Relaxed structures: LaPtPdIn

In LaPtPdIn, every Pt atom was replaced by Cu, Ag or Au. Each began in the structure of LaPtPdIn, and the atoms and the lattice relaxed within its symmetry.

LaCuPdIn (R3m), relaxed in PBEsol:
{"group": "R3m", "cell": {"a": 4.588, "c": 13.855}, "sites": [["Cu", "3a", 0, 0, 0.7913], ["In", "3a", 0, 0, 0.4935], ["La", "3a", 0, 0, 0.999], ["Pd", "3a", 0, 0, 0.2123]]}

LaAgPdIn (R3m), relaxed in PBEsol:
{"group": "R3m", "cell": {"a": 4.742, "c": 13.871}, "sites": [["Ag", "3a", 0, 0, 0.7767], ["In", "3a", 0, 0, 0.5179], ["La", "3a", 0, 0, 0.9971], ["Pd", "3a", 0, 0, 0.2045]]}

LaCuPdIn (R3m), held on the lattice of LaPtPdIn, relaxed in r2SCAN:
{"group": "R3m", "cell": {"a": 4.644, "c": 14.352}, "sites": [["Cu", "3a", 0, 0, 0.2041], ["In", "3a", 0, 0, 0.5061], ["La", "3a", 0, 0, 0.0004], ["Pd", "3a", 0, 0, 0.7932]]}

LaCuPdIn (R3m), held on the lattice of LaPtPdIn, relaxed in PBEsol:
{"group": "R3m", "cell": {"a": 4.617, "c": 14.032}, "sites": [["Cu", "3a", 0, 0, 0.2069], ["In", "3a", 0, 0, 0.5051], ["La", "3a", 0, 0, 0.0009], ["Pd", "3a", 0, 0, 0.7909]]}
